Crystal record: LaFePdSb2 (P4/nmm)

This crystal was derived from LaCoPdSb2 (P4/nmm) by replacing Co by Fe.

We optimised the atoms and lattice with plane-wave r2SCAN in VASP, keeping the symmetry. We then ran LDA (VASP) on the result. For comparison we relaxed it with PBEsol (GPAW) and the machine-learned potential SevenNet-0.

Computing times, on virtual CPUs of a shared Intel Xeon server
Method | k-points | One run
r2SCAN (VASP) | 7×7×3 | not given
r2SCAN (GPAW) | 7×7×3 | 28 min on 8 CPUs
PBEsol (GPAW) | 7×7×3 | 3.5 min on 8 CPUs
LDA (VASP) | 7×7×3 | not given
TASK (VASP) | 7×7×3 | not given
SevenNet-0 | n/a | under 1 s on 1 CPU
PBEsol+DMFT (w2dynamics) | 8×8×4 | not given
One run is the wall time to compute the 10-atom cell from scratch, at fixed geometry with those k-points, plus any analysis of its bands, orbitals and charges, which differs between methods. DMFT's k-points and times are for primitive cells, which can have fewer atoms, and one run covers its bands and all the iterations of its loop.

The properties listed below are for a state with no moment on Fe. The density of states is a broadened average over interpolated bands, and can be 20% or more from the value at the Fermi level itself.

The crystal is tetragonal (P4/nmm). Its primitive cell in fractional coordinates:
a, b, c = 4.579, 4.579, 10.11 Å; α, β, γ = 90°, 90°, 90°
Fe 0.5 0 0.6116
Fe 0 0.5 0.3884
Pd 0 0 0
Pd 0.5 0.5 0
Sb 0 0 0.5
Sb 0.5 0.5 0.5
Sb 0.5 0 0.8539
Sb 0 0.5 0.1461
La 0.5 0 0.2536
La 0 0.5 0.7464

At 0 K, SevenNet-0 finds no imaginary vibration in a supercell of 40 atoms.

Property | Method and value
Formation energy (eV/atom) | r2SCAN gives −0.593, PBEsol gives −0.675, SevenNet-0 gives −0.661
Volume per atom (Å³) | r2SCAN gives 21.20, PBEsol gives 20.57, SevenNet-0 gives 22.01
Bulk modulus (GPa) | SevenNet-0 gives 71
Density of states at E_F (states/eV per atom) | r2SCAN gives 0.74, PBEsol gives 0.80, LDA gives 0.83

It has no band gap in r2SCAN, and the states at the Fermi level are mainly Fe d. The hybrid HSE06 in the program VASP has no result, as it failed a test of convergence. Dynamical mean-field theory (PBEsol+DMFT in w2dynamics; U = 6.6 eV and J = 0.82 eV on Fe d; a static U of 2 eV on Sb p; no 4f states) describes the paramagnet at 600 K. Such results depend on U and J, and some true Mott insulators stay metals. The paramagnet is a Fermi liquid. It has a mass enhancement of 1.6 and unscreened d moments of up to 0.8 μB.